Relaxed structures: TiNb2Ru3

Films of TiNb2Ru3 were cut with (110) or (101) faces. Each has the bulk's composition, and bare surfaces. Indices refer to the conventional cell of the ordered crystal (P4/mmm). On the cubic axes of the simpler crystal in which Ti and Nb aren't told apart, (110) is of the type {110} and (101) is of the type {310}. The in-plane lattice was held at the bulk's, and all atoms relaxed.

The (101) surface of TiNb2Ru3 (P4/mmm), 11.6 Å film, relaxed in r2SCAN:
24
Lattice="10.2389 0 0 0 3.0641 0 0 0 23.7227" pbc="T T F"
Ru 0.967 1.532 6.707
Nb 6.019 0 6.883
Ru 4.038 1.532 7.434
Ti 9.393 0 7.455
Nb 2.15 0 8.385
Ru 7.521 1.532 8.498
Nb 5.321 0 9.379
Ru 0.156 1.532 9.46
Ti 8.422 0 10.393
Ru 3.081 1.532 10.361
Ru 6.536 1.532 11.399
Nb 1.185 0 11.557
Nb 4.466 0 12.165
Ru 9.354 1.532 12.323
Ti 7.468 0 13.33
Ru 2.571 1.532 13.362
Nb 0.331 0 14.344
Ru 5.495 1.532 14.263
Ru 8.369 1.532 15.225
Nb 3.501 0 15.338
Ti 6.497 0 16.268
Ru 1.613 1.532 16.289
Nb 9.871 0 16.84
Ru 4.684 1.532 17.015

The (101) surface of TiNb2Ru3 (P4/mmm), 11.6 Å film, relaxed in PBEsol:
24
Lattice="10.1986 0 0 0 3.0404 0 0 0 23.7227" pbc="T T F"
Ru 0.969 1.52 6.746
Nb 5.991 0 6.914
Ti 9.354 0 7.479
Ru 4.017 1.52 7.451
Nb 2.138 0 8.426
Ru 7.479 1.52 8.515
Nb 5.288 0 9.411
Ru 0.143 1.52 9.472
Ti 8.383 0 10.399
Ru 3.058 1.52 10.375
Ru 6.52 1.52 11.405
Nb 1.17 0 11.576
Nb 4.459 0 12.146
Ru 9.308 1.52 12.318
Ti 7.445 0 13.324
Ru 2.571 1.52 13.348
Nb 0.341 0 14.311
Ru 5.486 1.52 14.251
Ru 8.348 1.52 15.208
Nb 3.491 0 15.297
Ti 6.473 0 16.244
Ru 1.612 1.52 16.271
Nb 9.837 0 16.809
Ru 4.66 1.52 16.977
